Relaxed structures: Al6PAs3Sb2

One point defect at a time was put into Al6PAs3Sb2: Al vacancy (site 2 of 6); As vacancy (site 2 of 3); As vacancy (site 3 of 3). The perfect cell has 36 atoms. Its lattice was held, and the atoms relaxed.

Al6PAs3Sb2 (Cm), relaxed in PBE (VASP):
{"group": "Cm", "cell": {"a": 17.983, "b": 4.144, "c": 8.305, "beta": 103.29}, "sites": [["Al", "2a", 0.005, 0, 0.4816], ["Al", "2a", 0.1539, 0.5, 0.8318], ["Al", "2a", 0.1701, 0.5, 0.3292], ["Al", "2a", 0.3281, 0, 0.6514], ["Al", "2a", 0.3423, 0, 0.1817], ["Al", "2a", 0.4991, 0.5, 0.0226], ["As", "2a", 0.0792, 0.5, 0.0522], ["As", "2a", 0.0856, 0.5, 0.5307], ["As", "2a", 0.2506, 0, 0.3656], ["P", "2a", 0.4177, 0.5, 0.215], ["Sb", "2a", 0.2473, 0, 0.881], ["Sb", "2a", 0.4208, 0.5, 0.7071]]}

A neutral Al vacancy (site 2 of 6) in Al6PAs3Sb2 (Cm), 36-atom cell, relaxed in PBE (VASP):
35
Lattice="-1.9008 4.1437 8.0848 -8.9915 6.2156 0.0088 -8.9915 -6.2156 0.0088" pbc="T T T"
Al -8.98 2.071 0.082
Al -9.069 -2.08 0.211
Al -9.155 6.22 0.318
As -7.641 -0.035 0.43
As -7.672 4.19 0.45
As -7.692 -4.162 0.463
Al -12.156 0.011 1.489
Al -3.198 2.036 1.481
Al -12.147 4.168 1.475
P -10.829 2.075 1.688
P -10.905 -2.082 1.772
P -1.967 0.004 1.869
Al -6.555 -0.007 2.689
Al -15.669 2.048 2.767
Al -6.676 4.176 2.753
As -14.213 0.005 2.958
As -5.224 2.099 2.966
As -14.19 4.114 2.957
Al -9.833 -2.074 3.941
Al -9.786 2.077 3.885
As -8.462 -0.012 4.318
As -17.619 2.029 4.394
As -8.622 4.202 4.369
Al -4.194 1.997 5.198
Al -13.169 4.222 5.188
Al -13.398 0.004 5.28
Sb -11.324 6.22 5.393
Sb -11.761 2.038 5.717
Sb -11.787 -2.045 5.786
Al -7.83 -0.015 6.745
Al -16.818 2.149 6.725
Al -7.8 4.086 6.698
Sb -6.118 1.997 7.071
Sb -15.079 4.2 7.084
Sb -6.277 6.231 7.14

A neutral As vacancy (site 2 of 3) in Al6PAs3Sb2 (Cm), 36-atom cell, spin-polarized, relaxed in PBE (VASP):
35
Lattice="-1.9008 4.1437 8.0848 -8.9915 6.2156 0.0088 -8.9915 -6.2156 0.0088" pbc="T T T"
Al -9.043 2.092 0.185
Al -8.882 -2.126 0.335
As -7.63 4.164 0.392
As -7.629 0.03 0.477
Al -12.171 0.018 1.446
Al -12.117 4.198 1.4
Al -3.133 2.059 1.463
P -1.711 0.063 1.597
P -10.864 -2.074 1.717
P -10.872 2.093 1.742
Al -15.602 2.242 2.608
Al -6.559 0.031 2.749
Al -6.547 4.178 2.653
As -14.219 0.104 2.899
As -5.156 2.1 2.977
As -14.086 4.21 2.985
Al -9.793 6.219 3.83
Al -9.871 -2.077 3.889
Al -9.816 2.059 3.911
As -17.461 2.089 4.276
As -8.457 4.141 4.293
As -8.504 -0.03 4.387
Al -13.333 0.046 5.232
Al -4.46 1.994 5.344
Al -13.293 4.131 5.342
Sb -11.854 -2.104 5.686
Sb -11.734 6.228 5.699
Sb -11.688 2.034 5.836
Al -16.748 2.017 6.725
Al -7.792 4.086 6.739
Al -8.295 -0.248 6.983
Sb -15.262 4.16 7.132
Sb -6.191 6.152 7.116
Sb -6.441 1.85 7.179
Al -10.655 -1.9 8.085

A neutral As vacancy (site 3 of 3) in Al6PAs3Sb2 (Cm), 36-atom cell, spin-polarized, relaxed in PBE (VASP):
35
Lattice="-1.9008 4.1437 8.0848 -8.9915 6.2156 0.0088 -8.9915 -6.2156 0.0088" pbc="T T T"
Al -9.056 -2.08 0.228
Al -9.037 2.081 0.155
Al -9.12 6.19 0.201
As -7.709 -4.175 0.422
As -7.663 -0.008 0.425
As -7.664 4.169 0.389
Al -3.2 2.107 1.437
Al -12.123 -0.063 1.528
Al -12.224 4.103 1.543
P -10.867 2.05 1.741
P -1.931 0.014 1.763
P -10.786 -2.139 1.905
Al -6.54 4.087 2.642
Al -6.56 -0.065 2.673
Al -15.806 1.858 2.745
As -5.179 2.013 2.946
As -14.18 -0.051 2.961
As -14.302 3.994 3.005
Al -9.518 6.385 3.772
Al -9.821 2.059 3.911
Al -9.672 -2.174 4.157
As -8.438 4.143 4.275
As -8.422 -0.003 4.358
Al -13.256 4.196 5.238
Al -13.377 0.032 5.284
Al -4.303 2.032 5.255
Sb -11.579 6.264 5.619
Sb -11.815 -2.063 5.744
Sb -11.765 2.074 5.745
Al -17.03 2.323 6.441
Al -7.788 4.204 6.719
Al -7.755 0.032 6.794
Sb -6.364 6.42 7.048
Sb -6.181 2.131 7.148
Sb -15.148 4.158 7.128
